Relaxed structures: GaAlBi2

Shear strain was applied to GaAlBi2 between [100] and [001]. The strain is the decrease of the right angle between them, in hundredths of a radian. Indices refer to the conventional cell of the ordered crystal (P-4m2). On the cubic axes of the simpler crystal in which Al and Ga aren't told apart, [001] is of the type <100> and [100] is of the type <110>. Only the atoms relaxed in the strained cells.

GaAlBi2 (P-4m2), +1.5% shear strain between [100] and [001], relaxed in PBE:
{"group": "Pm", "cell": {"a": 4.567, "b": 4.567, "c": 6.421, "beta": 90.86}, "sites": [["Al", "1b", 0.502, 0.5, 0.5001], ["Bi", "1a", 0.498, 0, 0.7494], ["Bi", "1b", 0.9985, 0.5, 0.2504], ["Ga", "1a", 0.0014, 0, 0.0001]]}

GaAlBi2 (P-4m2), +3% shear strain between [100] and [001], relaxed in PBE:
{"group": "Pm", "cell": {"a": 4.567, "b": 4.567, "c": 6.422, "beta": 91.72}, "sites": [["Al", "1b", 0.5045, 0.5, 0.5002], ["Bi", "1a", 0.4956, 0, 0.7493], ["Bi", "1b", 0.9976, 0.5, 0.2504], ["Ga", "1a", 0.0023, 0, 0.0002]]}

GaAlBi2 (P-4m2), +4.5% shear strain between [100] and [001], relaxed in PBE:
{"group": "Pm", "cell": {"a": 4.568, "b": 4.567, "c": 6.422, "beta": 92.58}, "sites": [["Al", "1b", 0.5068, 0.5, 0.5003], ["Bi", "1a", 0.4934, 0, 0.7491], ["Bi", "1b", 0.9969, 0.5, 0.2504], ["Ga", "1a", 0.0029, 0, 0.0002]]}
